NaYSSe (R3m)

The starting structure is a calculated one from the Open Quantum Materials Database.

Method
The geometry is from r2SCAN (VASP, 520 eV cutoff) under symmetry constraints. Single-point runs followed with G0W0@r2SCAN (VASP).

Computing times, on virtual CPUs of a shared Intel Xeon server
Method | k-points | One run
r2SCAN (VASP) | 8×8×8 | 1.9 min on 1 CPU
LMBJ (VASP) | 8×8×8 | 1.9 min on 1 CPU
LAK (VASP) | 8×8×8 | 3.5 min on 1 CPU
revPBE0 (VASP) | 5×5×5 | 6.2 min on 6 CPUs
HSE06 (VASP) | 5×5×5 | 6.8 min on 6 CPUs
G0W0@r2SCAN (VASP) | 4×4×4 | 5.5 min on 16 CPUs
evGW0@PBEsol (VASP) | 4×4×4 | 10 min on 16 CPUs
G0W0+BSE (VASP) | 7×7×7 | 21 min on 16 CPUs
One run is the wall time to compute the 4-atom cell from scratch, at fixed geometry with those k-points, plus any analysis of its bands, orbitals and charges, which differs between methods. The time of a method with +BSE in its name includes its semilocal bands and screening, but not the run whose gap it borrows.

The G0W0@r2SCAN gap is rough, as its basis and k-mesh aren't fully converged. The formation energy's elemental references include the S8 molecule. A mobility here is the drift mobility that phonons alone allow, with no impurities, defects or alloy disorder; a Hall mobility can be 0.6 to 2 times that. It is from the Boltzmann equation at the r2SCAN geometry, with bands fitted to a separate HSE06 run and spin–orbit coupling added. The phonons and couplings are PBEsol's, as the program for them takes no meta-GGA. The phonons are adjusted to match the speeds of sound and zone-centre vibrations of r2SCAN (VASP), and PBEsol's permittivity is lowered by a rule tuned to measured ones. In tests with r2SCAN the mobility was 0.7 to 1.2 times the highest measured one for the purest crystals (Si, Ge, GaAs and InP). Across 33 crystals this ratio was typically 1.3, as it was with PBEsol, and between 0.8 and 5 in four cases out of five. A change of under about 10% can be numerical.

Properties
Property | r2SCAN | G0W0@r2SCAN
Band gap (eV) | 2.39 | 3.49
Formation energy (eV/atom) | −2.082 | n/a
Volume per atom (Å³) | 24.02 | n/a
Electron mobility at 300 K (mean over directions), in cm²/(V s) | 36.4 | n/a

In r2SCAN the gap is indirect; the valence edge is mainly Se p and S p; the conduction edge is mainly Y d. The self-consistent evGW0@PBEsol in the program VASP gives a band gap of 3.44 eV. Excitons were added by the Bethe-Salpeter equation (G0W0+BSE, in VASP), on r2SCAN bands moved rigidly to the gap of G0W0@r2SCAN. In tests, such excitons' binding energies lay 10 to 90% above those of published calculations. The ions are held still. In a polar crystal their screening weakens the real binding, at times severalfold if it is well under 1 eV. The equation's k-mesh and limited bands can put its refractive index 5% off, or 10% near the absorption edge. Too narrow a borrowed gap puts the excitons too low by as much, and an index too high. In G0W0+BSE, the lowest direct exciton's binding energy is 0.54 eV, the lowest bright exciton's energy is 3.85 eV and the mean refractive index at 589 nm is 2.46. The binding energy counts from the smallest direct gap, and that exciton is dark or weak.

Stability
At 0 K, r2SCAN finds no imaginary vibration at the zone centre.

Structure
data_NaYSSe
_symmetry_space_group_name_H-M 'R3m'
_symmetry_Int_Tables_number 160
_cell_length_a 4.049
_cell_length_b 4.049
_cell_length_c 20.302
_cell_angle_alpha 90
_cell_angle_beta 90
_cell_angle_gamma 120
loop_
_atom_site_label
_atom_site_fract_x
_atom_site_fract_y
_atom_site_fract_z
Na1 0 0 0.0008
S1 0 0 0.7559
Se1 0 0 0.2427
Y1 0 0 0.495